Relaxed structures: H4NF

In H4NF, every N atom was replaced by P or As. Each began in the structure of H4NF, and the atoms and the lattice relaxed within its symmetry.

H4PF (P63mc), relaxed in LDA (SIESTA):
{"group": "P6_3mc", "cell": {"a": 5.067, "c": 8.216}, "sites": [["F", "2b", "1/3", "2/3", 0.9973], ["H", "2b", "1/3", "2/3", 0.1941], ["H", "6c", 0.0132, 0.5066, 0.4346], ["P", "2b", "1/3", "2/3", 0.375]]}

H4AsF (P63mc), relaxed in PBE (VASP) (doubtful):
{"group": "P6_3mc", "cell": {"a": 6.099, "c": 9.861}, "sites": [["As", "2b", "1/3", "2/3", 0.3617], ["F", "2b", "1/3", "2/3", 0.0413], ["H", "2b", "1/3", "2/3", 0.1399], ["H", "6c", 0.0871, 0.5435, 0.4425]]}

H4AsF (P63mc), relaxed in LDA (SIESTA):
{"group": "P6_3mc", "cell": {"a": 5.344, "c": 9.288}, "sites": [["As", "2b", "1/3", "2/3", 0.3585], ["F", "2b", "1/3", "2/3", 0.0384], ["H", "2b", "1/3", "2/3", 0.1503], ["H", "6c", 0.0452, 0.5226, 0.441]]}
